Relaxed structures: HfZr2Se3Te3

In a sheet of HfZr2Se3Te3, one Te atom in 9 (site 3 of 3) was replaced by As, Br or Sb. All runs used one cell of 27 atoms, in which the atoms and the in-plane lattice relaxed.

A sheet of HfZr2Se3Te3, relaxed in r2SCAN:
27
Lattice="-11.6716 0 0 5.8358 -10.1531 0 0 0 16.7285" pbc="T T F"
Te -5.836 -5.621 6.482
Te -1.945 -5.621 6.482
Te 1.945 -5.621 6.482
Se -7.781 -2.236 6.844
Se -3.891 -2.236 6.844
Se 0 -2.236 6.844
Se -3.891 -9.055 6.88
Se 0 -9.055 6.88
Se 3.891 -9.055 6.88
Zr -7.781 -6.759 8.321
Zr -3.891 -6.759 8.321
Zr 0 -6.759 8.321
Hf -9.726 -3.38 8.321
Hf -5.836 -3.38 8.321
Hf -1.945 -3.38 8.321
Zr -7.781 -0.015 8.339
Zr -3.891 -0.015 8.339
Zr 0 -0.015 8.339
Se -7.781 -4.497 9.793
Se -3.891 -4.497 9.793
Se 0 -4.497 9.793
Te -5.836 -7.859 10.161
Te -1.945 -7.859 10.161
Te 1.945 -7.859 10.161
Te -9.726 -1.19 10.192
Te -5.836 -1.19 10.192
Te -1.945 -1.19 10.192

A sheet of HfZr2Se3Te3, relaxed in PBEsol:
27
Lattice="-11.2529 0 0 5.6264 -9.9209 0 0 0 16.7285" pbc="T T F"
Te -5.626 -5.487 6.455
Te -1.875 -5.487 6.455
Te 1.875 -5.487 6.455
Se -3.751 -8.819 6.82
Se 0 -8.819 6.82
Se 3.751 -8.819 6.82
Se -7.502 -2.192 6.803
Se -3.751 -2.192 6.803
Se 0 -2.192 6.803
Zr -7.502 -6.608 8.332
Zr -3.751 -6.608 8.332
Zr 0 -6.608 8.332
Hf -9.377 -3.305 8.333
Hf -5.626 -3.305 8.333
Hf -1.875 -3.305 8.333
Zr -7.502 -0.013 8.312
Zr -3.751 -0.013 8.312
Zr 0 -0.013 8.312
Se -7.502 -4.401 9.856
Se -3.751 -4.401 9.856
Se 0 -4.401 9.856
Te -5.626 -7.71 10.206
Te -1.875 -7.71 10.206
Te 1.875 -7.71 10.206
Te -9.377 -1.149 10.215
Te -5.626 -1.149 10.215
Te -1.875 -1.149 10.215

As substituting for Te (site 3 of 3) in a sheet of HfZr2Se3Te3, 1 in 9, relaxed in r2SCAN:
27
Lattice="-11.547 0 0 5.7735 -10.1278 0 0 0 16.7285" pbc="T T F"
Te -1.938 -5.605 6.467
Te 1.938 -5.605 6.467
Se 0 -9.012 6.849
As -5.774 -5.613 6.772
Se -7.688 -2.248 6.822
Se -3.859 -2.248 6.822
Se 0 -2.238 6.823
Se -3.847 -9.012 6.854
Se 3.847 -9.012 6.854
Zr -7.624 -6.689 8.284
Zr -3.923 -6.689 8.284
Zr 0 -6.74 8.326
Hf -5.774 -3.465 8.296
Hf -9.61 -3.373 8.314
Hf -1.937 -3.373 8.314
Zr -7.692 -0.027 8.306
Zr -3.855 -0.027 8.306
Zr 0 -0.011 8.29
Se -7.732 -4.473 9.842
Se -3.815 -4.473 9.842
Se 0 -4.485 9.799
Te -5.774 -7.881 10.196
Te -1.941 -7.849 10.162
Te 1.941 -7.849 10.162
Te -9.622 -1.171 10.181
Te -5.774 -1.193 10.182
Te -1.925 -1.171 10.181

As substituting for Te (site 3 of 3) in a sheet of HfZr2Se3Te3, 1 in 9, relaxed in PBEsol:
27
Lattice="-11.2922 0 0 5.6461 -9.9134 0 0 0 16.7285" pbc="T T F"
Te -1.894 -5.487 6.463
Te 1.894 -5.487 6.463
Se -3.76 -8.81 6.821
Se 0 -8.807 6.82
Se 3.76 -8.81 6.821
As -5.646 -5.493 6.757
Se -7.518 -2.206 6.796
Se -3.775 -2.206 6.796
Se 0 -2.201 6.797
Zr -7.466 -6.554 8.295
Zr -3.826 -6.554 8.295
Zr 0 -6.599 8.334
Hf -5.646 -3.384 8.304
Hf -9.399 -3.305 8.321
Hf -1.893 -3.305 8.321
Zr -7.523 -0.028 8.292
Zr -3.769 -0.028 8.292
Zr 0 -0.01 8.274
Se 0 -4.385 9.841
Se -7.56 -4.379 9.88
Se -3.732 -4.379 9.88
Te -5.646 -7.729 10.206
Te -1.902 -7.693 10.179
Te 1.902 -7.693 10.179
Te -5.646 -1.163 10.193
Te -9.41 -1.133 10.191
Te -1.882 -1.133 10.191

Br substituting for Te (site 3 of 3) in a sheet of HfZr2Se3Te3, 1 in 9, relaxed in r2SCAN:
27
Lattice="-11.6333 0 0 5.8166 -10.1168 0 0 0 16.7285" pbc="T T F"
Te -1.983 -5.613 6.457
Te 1.983 -5.613 6.457
Br -5.817 -5.598 6.73
Se 0 -9.033 6.814
Se -7.721 -2.251 6.828
Se -3.913 -2.251 6.828
Se 0 -2.218 6.826
Se -3.892 -8.985 6.851
Se 3.892 -8.985 6.851
Zr 0 -6.739 8.242
Hf -1.932 -3.372 8.301
Hf 1.932 -3.372 8.301
Zr -7.769 -0.007 8.291
Zr -3.864 -0.007 8.291
Zr -3.807 -6.779 8.383
Zr 3.807 -6.779 8.383
Hf -5.817 -3.286 8.399
Zr 0 -0.005 8.361
Se -7.752 -4.483 9.792
Se -3.881 -4.483 9.792
Se 0 -4.496 9.765
Te -1.903 -7.85 10.167
Te 1.903 -7.85 10.167
Te -5.817 -7.831 10.182
Te -9.682 -1.187 10.174
Te -1.951 -1.187 10.174
Te -5.817 -1.141 10.194

Br substituting for Te (site 3 of 3) in a sheet of HfZr2Se3Te3, 1 in 9, relaxed in PBEsol:
27
Lattice="-11.3145 0 0 5.6572 -9.8635 0 0 0 16.7285" pbc="T T F"
Te -1.914 -5.473 6.443
Te 1.914 -5.473 6.443
Br -5.657 -5.448 6.706
Se -3.779 -8.757 6.802
Se 0 -8.795 6.778
Se 3.779 -8.757 6.802
Se -7.511 -2.2 6.798
Se -3.803 -2.2 6.798
Se 0 -2.179 6.793
Zr -1.893 -9.86 8.287
Zr 1.893 -9.86 8.287
Zr 0 -6.573 8.275
Hf -1.884 -3.289 8.312
Hf 1.884 -3.289 8.312
Zr 0 0 8.326
Zr -3.728 -6.598 8.361
Zr 3.728 -6.598 8.361
Hf -5.657 -3.214 8.395
Se -7.539 -4.377 9.845
Se -3.775 -4.377 9.845
Se 0 -4.384 9.826
Te -5.657 -7.658 10.201
Te -1.864 -7.667 10.191
Te 1.864 -7.667 10.191
Te -9.423 -1.147 10.199
Te -5.657 -1.102 10.221
Te -1.892 -1.147 10.199

Sb substituting for Te (site 3 of 3) in a sheet of HfZr2Se3Te3, 1 in 9, relaxed in r2SCAN:
27
Lattice="-11.5563 0 0 5.7781 -10.1471 0 0 0 16.7285" pbc="T T F"
Sb -5.778 -5.619 6.45
Te -1.95 -5.608 6.465
Te 1.95 -5.608 6.465
Se -7.702 -2.245 6.835
Se -3.854 -2.245 6.835
Se 0 -2.24 6.838
Se -3.857 -9.041 6.87
Se 0 -9.037 6.864
Se 3.857 -9.041 6.87
Zr -7.672 -6.737 8.326
Zr -3.884 -6.737 8.326
Zr 0 -6.75 8.318
Hf -9.623 -3.373 8.328
Hf -5.778 -3.42 8.329
Hf -1.933 -3.373 8.328
Zr -7.704 -0.027 8.322
Zr -3.852 -0.027 8.322
Zr 0 -0.016 8.319
Se -7.723 -4.488 9.834
Se -3.833 -4.488 9.834
Se 0 -4.5 9.804
Te -5.778 -7.881 10.195
Te -1.927 -7.857 10.166
Te 1.927 -7.857 10.166
Te -9.627 -1.183 10.198
Te -5.778 -1.183 10.196
Te -1.929 -1.183 10.198

Sb substituting for Te (site 3 of 3) in a sheet of HfZr2Se3Te3, 1 in 9, relaxed in PBEsol:
27
Lattice="-11.2896 0 0 5.6448 -9.9255 0 0 0 16.7285" pbc="T T F"
Sb -5.645 -5.496 6.447
Te -1.909 -5.483 6.455
Te 1.909 -5.483 6.455
Se -3.771 -8.826 6.834
Se 0 -8.825 6.827
Se 3.771 -8.826 6.834
Se -7.521 -2.206 6.807
Se -3.768 -2.206 6.807
Se 0 -2.199 6.809
Zr -7.504 -6.597 8.341
Zr -3.785 -6.597 8.341
Zr 0 -6.601 8.319
Hf -9.401 -3.304 8.334
Hf -5.645 -3.343 8.344
Hf -1.888 -3.304 8.334
Zr -7.527 -0.027 8.302
Zr -3.762 -0.027 8.302
Zr 0 -0.02 8.306
Se 0 -4.4 9.846
Se -7.547 -4.389 9.879
Se -3.743 -4.389 9.879
Te -5.645 -7.724 10.212
Te -1.882 -7.7 10.182
Te 1.882 -7.7 10.182
Te -9.403 -1.144 10.208
Te -5.645 -1.147 10.205
Te -1.887 -1.144 10.208
